Crystal record: CuZnH4 (Cmmm)

This crystal was built from MgZnF4 (Cmmm; itself made from MgF2 by substitution) by replacing F by H, then replacing Mg by Cu.

The geometry is from PBE (VASP, 520 eV cutoff) under symmetry constraints.

Computing times, on virtual CPUs of a shared server
Method | k-points | One run
PBE (VASP) | 8×8×12 | 1.7 min on 1 CPU
One run is the wall time to compute the 6-atom cell from scratch, at fixed geometry with those k-points, plus any analysis of its bands, orbitals and charges, which differs between methods.

The cell's proportions changed by 26% as it relaxed. A machine-learned potential finds that this structure, once disturbed, distorts and gains at least 37 meV per atom. The density of states is a broadened average over interpolated bands, and can be 20% or more from the value at the Fermi level itself.

The crystal is orthorhombic (Cmmm). Its primitive cell in extended XYZ format, in Å:
6
Lattice="3.3701 -3.2524 0 3.3701 3.2524 0 0 0 2.4632" pbc="T T T"
H 3.37 1.117 0
H 5.45 0 1.232
H 3.37 -1.117 0
H 1.29 0 1.232
Cu 3.37 0 1.232
Zn 0 0 0

Formation energy (eV/atom): PBE gives 0.314
Volume per atom (Å³): PBE gives 9.00
Density of states at E_F (states/eV per atom): PBE gives 0.19

It has no band gap in PBE, and the states at the Fermi level are mainly Cu d and H s. The machine-learned potential SevenNet-l3i5 has no result, as it relaxes the crystal to another structure.

In PBE it is unstable against its elements.